Relaxed structures: LiBaSr3B3N6

In LiBaSr3B3N6, every Sr atom was replaced by Ca or Pb. Each began in the structure of LiBaSr3B3N6, and the atoms and the lattice relaxed within its symmetry.

LiBaSr3B3N6 (R-3m), relaxed in AM05 (VASP):
{"group": "R-3m", "cell": {"a": 10.427, "c": 6.741}, "sites": [["B", "9e", 0, 0.5, 0], ["Ba", "3b", 0, 0, 0.5], ["Li", "3a", 0, 0, 0], ["N", "18h", 0.1106, 0.2212, 0.2009], ["Sr", "9d", 0, 0.5, 0.5]]}

LiBaCa3B3N6 (R-3m), relaxed in PBEsol (Quantum ESPRESSO):
{"group": "R-3m", "cell": {"a": 9.734, "c": 6.773}, "sites": [["B", "9e", 0, 0.5, 0], ["Ba", "3b", 0, 0, 0.5], ["Ca", "9d", 0, 0.5, 0.5], ["Li", "3a", 0, 0, 0], ["N", "18h", 0.1043, 0.5522, 0.8499]]}

LiBaCa3B3N6 (R-3m), relaxed in r2SCAN (VASP):
{"group": "R-3m", "cell": {"a": 9.844, "c": 6.79}, "sites": [["B", "9e", 0, 0.5, 0], ["Ba", "3b", 0, 0, 0.5], ["Ca", "9d", 0, 0.5, 0.5], ["Li", "3a", 0, 0, 0], ["N", "18h", 0.104, 0.552, 0.8525]]}

LiBaPb3B3N6 (R-3m), unstable to distortion according to a learned potential, relaxed in PBEsol (Quantum ESPRESSO):
{"group": "R-3m", "cell": {"a": 10.484, "c": 6.695}, "sites": [["B", "9e", 0, 0.5, 0], ["Ba", "3b", 0, 0, 0.5], ["Li", "3a", 0, 0, 0], ["N", "18h", 0.1094, 0.2187, 0.2045], ["Pb", "9d", 0, 0.5, 0.5]]}

LiBaPb3B3N6 (R-3m), unstable to distortion according to a learned potential, relaxed in r2SCAN (VASP):
{"group": "R-3m", "cell": {"a": 10.577, "c": 6.731}, "sites": [["B", "9e", 0, 0.5, 0], ["Ba", "3b", 0, 0, 0.5], ["Li", "3a", 0, 0, 0], ["N", "18h", 0.1099, 0.2199, 0.2066], ["Pb", "9d", 0, 0.5, 0.5]]}

LiBaPb3B3N6 (R-3m), unstable to distortion according to a learned potential, relaxed in AM05 (VASP):
{"group": "R-3m", "cell": {"a": 10.491, "c": 6.693}, "sites": [["B", "9e", 0, 0.5, 0], ["Ba", "3b", 0, 0, 0.5], ["Li", "3a", 0, 0, 0], ["N", "18h", 0.1093, 0.2186, 0.205], ["Pb", "9d", 0, 0.5, 0.5]]}

LiBaCa3B3N6 (R-3m), held on the lattice of LiBaSr3B3N6, relaxed in HSE06 (VASP):
{"group": "R-3m", "cell": {"a": 10.475, "c": 6.761}, "sites": [["B", "9e", 0, 0.5, 0], ["Ba", "3b", 0, 0, 0.5], ["Ca", "9d", 0, 0.5, 0.5], ["Li", "3a", 0, 0, 0], ["N", "18h", 0.1061, 0.5531, 0.8608]]}

LiBaCa3B3N6 (R-3m), held on the lattice of LiBaSr3B3N6, relaxed in PBEsol (Quantum ESPRESSO):
{"group": "R-3m", "cell": {"a": 10.362, "c": 6.742}, "sites": [["B", "9e", 0, 0.5, 0], ["Ba", "3b", 0, 0, 0.5], ["Ca", "9d", 0, 0.5, 0.5], ["Li", "3a", 0, 0, 0], ["N", "18h", 0.1067, 0.5534, 0.8576]]}

LiBaCa3B3N6 (R-3m), held on the lattice of LiBaSr3B3N6, relaxed in r2SCAN (VASP):
{"group": "R-3m", "cell": {"a": 10.469, "c": 6.778}, "sites": [["B", "9e", 0, 0.5, 0], ["Ba", "3b", 0, 0, 0.5], ["Ca", "9d", 0, 0.5, 0.5], ["Li", "3a", 0, 0, 0], ["N", "18h", 0.1057, 0.5529, 0.8598]]}
